Relaxed structures: Al3Ni2

Films of Al3Ni2 with (10-10) faces were cut to different thicknesses. Each has the bulk's composition, and bare surfaces. The in-plane lattice was held at the bulk's, and all atoms relaxed.

The (10-10) surface of Al3Ni2 (P-3m1), 3.5 Å film, relaxed in PBE (VASP):
5
Lattice="4.042 0 0 0 4.906 0 0 0 15.3274" pbc="T T F"
Al 0 3.159 6.532
Ni 0 0.74 6.614
Al 2.021 0 7.664
Ni 0 4.166 8.713
Al 0 1.747 8.796

The (10-10) surface of Al3Ni2 (P-3m1), 7.0 Å film, relaxed in PBE (VASP):
10
Lattice="4.042 0 0 0 4.906 0 0 0 18.8184" pbc="T T F"
Ni 0 0.743 6.608
Al 0 3.141 6.628
Al 2.021 0.158 7.599
Ni 0 4.187 8.836
Al 0 1.706 8.924
Al 2.021 3.2 9.894
Ni 2.021 0.719 9.983
Al 0 4.748 11.219
Al 2.021 1.765 12.19
Ni 2.021 4.163 12.21

The (10-10) surface of Al3Ni2 (P-3m1), 10.5 Å film, relaxed in PBE (VASP):
15
Lattice="4.042 0 0 0 4.906 0 0 0 22.3094" pbc="T T F"
Ni 0 0.745 6.585
Al 0 3.154 6.6
Al 2.021 0.151 7.599
Ni 0 4.189 8.83
Al 0 1.728 8.878
Ni 2.021 0.726 9.996
Al 2.021 3.191 9.966
Al 0 0 11.155
Al 2.021 1.715 12.343
Ni 2.021 4.18 12.314
Al 0 3.178 13.431
Ni 0 0.717 13.479
Al 2.021 4.755 14.71
Al 0 1.752 15.709
Ni 0 4.161 15.725
